Relaxed structures: In5Te6

In In5Te6, every In atom was replaced by Al or Ga. Each began in the structure of In5Te6, and the atoms and the lattice relaxed within its symmetry.

In5Te6 (C2/m), relaxed in PBEsol (our DFT code):
{"group": "C2/m", "cell": {"a": 7.369, "b": 12.797, "c": 7.421, "beta": 109.88}, "sites": [["In", "2a", 0, 0, 0], ["In", "4g", 0, 0.3205, 0], ["In", "4h", 0, 0.1617, 0.5], ["Te", "4i", 0.2449, 0.5, 0.2424], ["Te", "8j", 0.243, 0.337, 0.7434]]}

In5Te6 (C2/m), relaxed in r2SCAN-L (VASP):
{"group": "C2/m", "cell": {"a": 7.491, "b": 12.983, "c": 7.539, "beta": 109.6}, "sites": [["In", "2a", 0, 0, 0], ["In", "4g", 0, 0.3238, 0], ["In", "4h", 0, 0.1628, 0.5], ["Te", "4i", 0.2474, 0.5, 0.2402], ["Te", "8j", 0.2487, 0.3348, 0.7499]]}

In5Te6 (C2/m), relaxed in HSE12s (our DFT code):
{"group": "C2/m", "cell": {"a": 7.461, "b": 12.895, "c": 7.488, "beta": 109.51}, "sites": [["In", "2a", 0, 0, 0], ["In", "4g", 0, 0.3243, 0], ["In", "4h", 0, 0.163, 0.5], ["Te", "4i", 0.248, 0.5, 0.2384], ["Te", "8j", 0.2494, 0.1658, 0.2482]]}

In5Te6 (C2/m), relaxed in LDA (CP2K):
{"group": "C2/m", "cell": {"a": 7.337, "b": 12.733, "c": 7.381, "beta": 109.79}, "sites": [["In", "2a", 0, 0, 0], ["In", "4g", 0, 0.321, 0], ["In", "4h", 0, 0.1621, 0.5], ["Te", "4i", 0.2454, 0.5, 0.2424], ["Te", "8j", 0.2441, 0.3366, 0.7445]]}

Al5Te6 (C2/m), relaxed in r2SCAN (our DFT code):
{"group": "C2/m", "cell": {"a": 7.075, "b": 12.194, "c": 7.059, "beta": 109.71}, "sites": [["Al", "2a", 0, 0, 0], ["Al", "4g", 0, 0.3247, 0], ["Al", "4h", 0, 0.164, 0.5], ["Te", "4i", 0.2477, 0, 0.761], ["Te", "8j", 0.2457, 0.168, 0.2483]]}

Al5Te6 (C2/m), relaxed in r2SCAN-L (VASP):
{"group": "C2/m", "cell": {"a": 7.054, "b": 12.169, "c": 7.048, "beta": 109.67}, "sites": [["Al", "2a", 0, 0, 0], ["Al", "4g", 0, 0.3245, 0], ["Al", "4h", 0, 0.1633, 0.5], ["Te", "4i", 0.2479, 0, 0.761], ["Te", "8j", 0.2462, 0.1679, 0.2484]]}

Al5Te6 (C2/m), relaxed in HSE06 (our DFT code):
{"group": "C2/m", "cell": {"a": 7.035, "b": 12.135, "c": 7.022, "beta": 109.63}, "sites": [["Al", "2a", 0, 0, 0], ["Al", "4g", 0, 0.3243, 0], ["Al", "4h", 0, 0.1639, 0.5], ["Te", "4i", 0.2483, 0, 0.7619], ["Te", "8j", 0.2457, 0.1676, 0.248]]}

Al5Te6 (C2/m), relaxed in HSE12s (our DFT code):
{"group": "C2/m", "cell": {"a": 7.031, "b": 12.124, "c": 7.017, "beta": 109.67}, "sites": [["Al", "2a", 0, 0, 0], ["Al", "4g", 0, 0.3245, 0], ["Al", "4h", 0, 0.164, 0.5], ["Te", "4i", 0.2479, 0, 0.7622], ["Te", "8j", 0.2456, 0.1678, 0.2479]]}

Al5Te6 (C2/m), relaxed in LDA (CP2K):
{"group": "C2/m", "cell": {"a": 6.965, "b": 12.027, "c": 6.967, "beta": 109.77}, "sites": [["Al", "2a", 0, 0, 0], ["Al", "4g", 0, 0.3231, 0], ["Al", "4h", 0, 0.1636, 0.5], ["Te", "4i", 0.2494, 0, 0.7602], ["Te", "8j", 0.2492, 0.1666, 0.2511]]}

Ga5Te6 (C2/m), unstable to distortion according to a learned potential, relaxed in r2SCAN (our DFT code):
{"group": "C2/m", "cell": {"a": 7.088, "b": 12.242, "c": 7.083, "beta": 109.74}, "sites": [["Ga", "2a", 0, 0, 0], ["Ga", "4g", 0, 0.3198, 0], ["Ga", "4h", 0, 0.162, 0.5], ["Te", "4i", 0.2478, 0, 0.7584], ["Te", "8j", 0.2494, 0.3339, 0.748]]}

Ga5Te6 (C2/m), unstable to distortion according to a learned potential, relaxed in r2SCAN-L (VASP):
{"group": "C2/m", "cell": {"a": 7.104, "b": 12.278, "c": 7.103, "beta": 109.65}, "sites": [["Ga", "2a", 0, 0, 0], ["Ga", "4g", 0, 0.3186, 0], ["Ga", "4h", 0, 0.1621, 0.5], ["Te", "4i", 0.2474, 0, 0.7581], ["Te", "8j", 0.2487, 0.3344, 0.7478]]}

Ga5Te6 (C2/m), unstable to distortion according to a learned potential, relaxed in HSE06 (our DFT code):
{"group": "C2/m", "cell": {"a": 7.065, "b": 12.212, "c": 7.066, "beta": 109.73}, "sites": [["Ga", "2a", 0, 0, 0], ["Ga", "4g", 0, 0.3186, 0], ["Ga", "4h", 0, 0.1613, 0.5], ["Te", "4i", 0.2484, 0, 0.7598], ["Te", "8j", 0.2489, 0.3344, 0.7479]]}

Ga5Te6 (C2/m), unstable to distortion according to a learned potential, relaxed in HSE12s (our DFT code):
{"group": "C2/m", "cell": {"a": 7.063, "b": 12.207, "c": 7.063, "beta": 109.72}, "sites": [["Ga", "2a", 0, 0, 0], ["Ga", "4g", 0, 0.319, 0], ["Ga", "4h", 0, 0.1614, 0.5], ["Te", "4i", 0.248, 0, 0.76], ["Te", "8j", 0.2496, 0.3341, 0.7485]]}

Ga5Te6 (C2/m), unstable to distortion according to a learned potential, relaxed in LDA (CP2K):
{"group": "C2/m", "cell": {"a": 6.968, "b": 12.069, "c": 6.989, "beta": 109.76}, "sites": [["Ga", "2a", 0, 0, 0], ["Ga", "4g", 0, 0.3179, 0], ["Ga", "4h", 0, 0.1614, 0.5], ["Te", "4i", 0.2492, 0.5, 0.2418], ["Te", "8j", 0.2453, 0.3356, 0.7448]]}

Al5Te6 (C2/m), held on the lattice of In5Te6, relaxed in PBEsol (our DFT code):
{"group": "C2/m", "cell": {"a": 7.369, "b": 12.797, "c": 7.421, "beta": 109.88}, "sites": [["Al", "2a", 0, 0, 0], ["Al", "4g", 0, 0.325, 0], ["Al", "4h", 0, 0.1667, 0.5], ["Te", "4i", 0.2407, 0, 0.7742], ["Te", "8j", 0.2374, 0.1727, 0.238]]}

Al5Te6 (C2/m), held on the lattice of In5Te6, relaxed in r2SCAN (our DFT code):
{"group": "C2/m", "cell": {"a": 7.486, "b": 12.942, "c": 7.506, "beta": 109.61}, "sites": [["Al", "2a", 0, 0, 0], ["Al", "4g", 0, 0.3148, 0], ["Al", "4h", 0, 0.1573, 0.5], ["Te", "4i", 0.2331, 0, 0.7711], ["Te", "8j", 0.2389, 0.17, 0.2352]]}

Al5Te6 (C2/m), held on the lattice of In5Te6, relaxed in r2SCAN-L (VASP):
{"group": "C2/m", "cell": {"a": 7.491, "b": 12.982, "c": 7.538, "beta": 109.6}, "sites": [["Al", "2a", 0, 0, 0], ["Al", "4g", 0, 0.3024, 0], ["Al", "4h", 0, 0.1477, 0.5], ["Te", "4i", 0.2241, 0, 0.7643], ["Te", "8j", 0.2451, 0.165, 0.2314]]}

Al5Te6 (C2/m), held on the lattice of In5Te6, relaxed in HSE06 (our DFT code):
{"group": "C2/m", "cell": {"a": 7.469, "b": 12.902, "c": 7.495, "beta": 109.55}, "sites": [["Al", "2a", 0, 0, 0], ["Al", "4g", 0, 0.3216, 0], ["Al", "4h", 0, 0.1663, 0.5], ["Te", "4i", 0.2391, 0, 0.7823], ["Te", "8j", 0.2356, 0.1728, 0.2323]]}

Al5Te6 (C2/m), held on the lattice of In5Te6, relaxed in HSE12s (our DFT code):
{"group": "C2/m", "cell": {"a": 7.46, "b": 12.895, "c": 7.487, "beta": 109.51}, "sites": [["Al", "2a", 0, 0, 0], ["Al", "4g", 0, 0.3221, 0], ["Al", "4h", 0, 0.1669, 0.5], ["Te", "4i", 0.2392, 0, 0.7827], ["Te", "8j", 0.235, 0.1733, 0.2325]]}

Al5Te6 (C2/m), held on the lattice of In5Te6, relaxed in LDA (CP2K):
{"group": "C2/m", "cell": {"a": 7.337, "b": 12.733, "c": 7.38, "beta": 109.8}, "sites": [["Al", "2a", 0, 0, 0], ["Al", "4g", 0, 0.3229, 0], ["Al", "4h", 0, 0.1649, 0.5], ["Te", "4i", 0.2397, 0, 0.773], ["Te", "8j", 0.2383, 0.1724, 0.2392]]}
